Relaxed structures: NbRh

The outermost plane of Nb on both faces of a (001) film of NbRh was replaced by V, Zr or Ta. The film has 10 atoms in its cell. They relaxed, at the in-plane lattice that an earlier step gave it.

A (001) film of NbRh, about 11 Å thick, relaxed in PBEsol:
10
Lattice="4.8319 0 0 0 2.8206 0 0 0 22.027" pbc="T T F"
Nb 2.589 0 6.458
Rh 0.21 1.41 6.621
Rh 2.346 1.41 8.659
Nb 4.784 0 8.831
Nb 3.145 0 11.014
Rh 0.73 1.41 11.014
Nb 1.507 0 13.196
Rh 3.945 1.41 13.368
Rh 1.249 1.41 15.406
Nb 3.701 0 15.569

A (001) film of NbRh, about 11 Å thick, relaxed in r2SCAN:
10
Lattice="4.8319 0 0 0 2.8206 0 0 0 22.027" pbc="T T F"
Nb 2.423 0 6.372
Rh 0.026 1.41 6.592
Rh 2.327 1.41 8.6
Nb 4.761 0 8.824
Nb 3.145 0 11.014
Rh 0.73 1.41 11.014
Nb 1.53 0 13.203
Rh 3.964 1.41 13.427
Rh 1.433 1.41 15.435
Nb 3.868 0 15.655

A (001) film of NbRh, about 11 Å thick, with V for the outermost Nb, spin-polarized, relaxed in PBEsol:
10
Lattice="4.8319 0 0 0 2.8206 0 0 0 22.1119" pbc="T T F"
Rh 0.643 1.41 6.667
V 3.028 0 6.788
Nb 0.052 0 8.784
Rh 2.458 1.41 8.781
Nb 3.145 0 11.056
Rh 0.73 1.41 11.056
Nb 1.407 0 13.328
Rh 3.833 1.41 13.331
V 3.263 0 15.324
Rh 0.816 1.41 15.445

A (001) film of NbRh, about 11 Å thick, with V for the outermost Nb, spin-polarized, relaxed in r2SCAN (doubtful):
10
Lattice="4.8319 0 0 0 2.8206 0 0 0 22.1119" pbc="T T F"
Rh 0.619 1.41 6.609
V 2.972 0 6.689
Nb 0.042 0 8.758
Rh 2.447 1.41 8.752
Nb 3.145 0 11.056
Rh 0.73 1.41 11.056
Nb 1.417 0 13.354
Rh 3.844 1.41 13.36
V 3.319 0 15.423
Rh 0.84 1.41 15.503

A (001) film of NbRh, about 11 Å thick, with Zr for the outermost Nb, relaxed in PBEsol:
10
Lattice="4.8319 0 0 0 2.8206 0 0 0 22.1119" pbc="T T F"
Zr 2.434 0 6.406
Rh 0.017 1.41 6.656
Rh 2.356 1.41 8.72
Nb 4.791 0 8.872
Nb 3.145 0 11.056
Rh 0.73 1.41 11.056
Nb 1.5 0 13.24
Rh 3.935 1.41 13.392
Rh 1.442 1.41 15.455
Zr 3.857 0 15.705

A (001) film of NbRh, about 11 Å thick, with Zr for the outermost Nb, relaxed in r2SCAN:
10
Lattice="4.8319 0 0 0 2.8206 0 0 0 22.1119" pbc="T T F"
Zr 2.403 0 6.343
Rh 4.816 1.41 6.617
Rh 2.348 1.41 8.675
Nb 4.783 0 8.858
Nb 3.145 0 11.056
Rh 0.73 1.41 11.056
Nb 1.508 0 13.254
Rh 3.943 1.41 13.437
Rh 1.475 1.41 15.495
Zr 3.888 0 15.769

A (001) film of NbRh, about 11 Å thick, with Ta for the outermost Nb, relaxed in PBEsol:
10
Lattice="4.8319 0 0 0 2.8206 0 0 0 22.1119" pbc="T T F"
Ta 2.503 0 6.506
Rh 0.116 1.41 6.654
Rh 2.334 1.41 8.696
Nb 4.77 0 8.877
Nb 3.145 0 11.056
Rh 0.73 1.41 11.056
Nb 1.521 0 13.235
Rh 3.956 1.41 13.416
Rh 1.343 1.41 15.457
Ta 3.788 0 15.606

A (001) film of NbRh, about 11 Å thick, with Ta for the outermost Nb, relaxed in r2SCAN:
10
Lattice="4.8319 0 0 0 2.8206 0 0 0 22.1119" pbc="T T F"
Ta 2.373 0 6.434
Rh 4.803 1.41 6.623
Rh 2.32 1.41 8.64
Nb 4.752 0 8.867
Nb 3.145 0 11.056
Rh 0.73 1.41 11.056
Nb 1.539 0 13.245
Rh 3.971 1.41 13.471
Rh 1.488 1.41 15.489
Ta 3.918 0 15.678
